Relaxed structures: BaYLiTe3

In BaYLiTe3, every Y atom was replaced by Sc, La or Lu. Each began in the structure of BaYLiTe3, and the atoms and the lattice relaxed within its symmetry.

BaScLiTe3 (P21/m), relaxed in PBEsol (GPAW):
{"group": "P2_1/m", "cell": {"a": 8.815, "b": 4.383, "c": 9.828, "beta": 106.9}, "sites": [["Ba", "2e", 0.2119, 0.75, 0.2559], ["Li", "2e", 0.0873, 0.75, 0.5956], ["Sc", "2e", 0.321, 0.25, 0.8463], ["Te", "2e", 0.1083, 0.75, 0.8754], ["Te", "2e", 0.2407, 0.25, 0.5379], ["Te", "2e", 0.4568, 0.25, 0.1531]]}

BaScLiTe3 (P21/m), relaxed in r2SCAN (VASP):
{"group": "P2_1/m", "cell": {"a": 9.049, "b": 4.44, "c": 9.923, "beta": 106.62}, "sites": [["Ba", "2e", 0.2071, 0.75, 0.252], ["Li", "2e", 0.0868, 0.75, 0.5928], ["Sc", "2e", 0.324, 0.25, 0.845], ["Te", "2e", 0.1126, 0.75, 0.8719], ["Te", "2e", 0.2338, 0.25, 0.5357], ["Te", "2e", 0.4551, 0.25, 0.1534]]}

BaLuLiTe3 (P21/m), relaxed in PBEsol (GPAW):
{"group": "P2_1/m", "cell": {"a": 9.055, "b": 4.441, "c": 9.831, "beta": 105.75}, "sites": [["Ba", "2e", 0.2013, 0.75, 0.2507], ["Li", "2e", 0.0861, 0.75, 0.5933], ["Lu", "2e", 0.3242, 0.25, 0.8452], ["Te", "2e", 0.108, 0.75, 0.875], ["Te", "2e", 0.2307, 0.25, 0.5297], ["Te", "2e", 0.4515, 0.25, 0.1615]]}

BaLuLiTe3 (P21/m), relaxed in r2SCAN (VASP):
{"group": "P2_1/m", "cell": {"a": 9.268, "b": 4.495, "c": 9.946, "beta": 105.54}, "sites": [["Ba", "2e", 0.1984, 0.75, 0.2478], ["Li", "2e", 0.0845, 0.75, 0.5917], ["Lu", "2e", 0.3265, 0.25, 0.8431], ["Te", "2e", 0.1119, 0.75, 0.8718], ["Te", "2e", 0.2249, 0.25, 0.5285], ["Te", "2e", 0.45, 0.25, 0.1604]]}
